Relaxed structures: HfZr3NbN5

One point defect at a time was put into HfZr3NbN5: N vacancy (next to 1 Hf and 5 Zr); Zr vacancy (site 3 of 3). The perfect cell has 30 atoms. Its lattice was held, and the atoms relaxed.

HfZr3NbN5 (Cm), relaxed in PBEsol (VASP):
{"group": "Cm", "cell": {"a": 10.598, "b": 3.184, "c": 7.801, "beta": 119.56}, "sites": [["Hf", "2a", 0.4029, 0, 0.103], ["N", "2a", 0.0979, 0.5, 0.3947], ["N", "2a", 0.2022, 0, 0.8037], ["N", "2a", 0.3026, 0.5, 0.1972], ["N", "2a", 0.4021, 0, 0.6015], ["N", "2a", 0.4955, 0.5, 0.0033], ["Nb", "2a", 0.2029, 0, 0.3016], ["Zr", "2a", 0.1005, 0.5, 0.9064], ["Zr", "2a", 0.2974, 0.5, 0.6913], ["Zr", "2a", 0.496, 0.5, 0.4973]]}

A neutral N vacancy (next to 1 Hf and 5 Zr) in HfZr3NbN5 (Cm), 30-atom cell, relaxed in PBEsol (VASP):
29
Lattice="5.2989 -4.7754 0.0019 5.2989 4.7754 0.0019 -3.8514 0 6.7845" pbc="T T T"
Zr 3.909 -0.039 0.621
Zr 3.909 3.222 0.621
Zr 3.875 -3.184 0.672
N 2.401 -1.586 1.333
N 7.7 -0.006 1.335
Zr 6.226 -1.556 2.106
Zr 0.927 -0.036 2.104
Zr 6.253 1.592 2.059
N 4.812 -3.184 2.716
N 4.805 0.004 2.723
N 4.805 3.18 2.723
Zr 3.4 -1.593 3.4
Zr -1.899 0.001 3.398
Zr 3.416 1.592 3.449
N 1.909 -3.184 4.103
N 1.927 0 4.106
N 1.927 3.183 4.106
Nb 0.461 -1.577 4.75
Nb 0.454 1.592 4.746
Nb 5.76 -0.014 4.752
N 4.294 -1.597 5.449
N -1.005 0.005 5.447
N 4.322 1.592 5.452
Hf 2.851 -3.184 6.039
Hf 2.881 0.001 6.095
Hf 2.882 3.183 6.095
N 1.507 -1.595 6.755
N -3.792 0.003 6.753
N 1.507 1.592 6.755

A neutral Zr vacancy (site 3 of 3) in HfZr3NbN5 (Cm), 30-atom cell, relaxed in PBEsol (VASP):
29
Lattice="5.2989 -4.7754 0.0019 5.2989 4.7754 0.0019 -3.8514 0 6.7845" pbc="T T T"
N 0.085 0 0.006
Zr 3.877 -3.119 0.63
Zr 3.877 3.119 0.63
N 7.688 0 1.298
N 2.348 -1.656 1.37
N 2.348 1.656 1.37
Zr 0.986 0 2.048
Zr 6.184 -1.545 2.076
Zr 6.184 1.545 2.076
N 4.8 -3.193 2.714
N 4.8 3.193 2.714
N 4.8 0 2.793
Zr 3.407 -1.571 3.378
Zr 8.657 0 3.357
Zr 3.407 1.571 3.378
N 1.921 -3.182 4.114
N 1.926 0 4.094
N 1.921 3.182 4.114
Nb 0.459 -1.573 4.76
Nb 5.786 0 4.828
Nb 0.459 1.573 4.76
N 4.296 -1.575 5.444
N -0.934 0 5.396
N 4.296 1.575 5.444
Hf 2.996 -3.23 6.101
Hf 2.77 0 6.13
Hf 2.996 3.23 6.101
N 1.529 -1.652 6.725
N 1.529 1.652 6.725
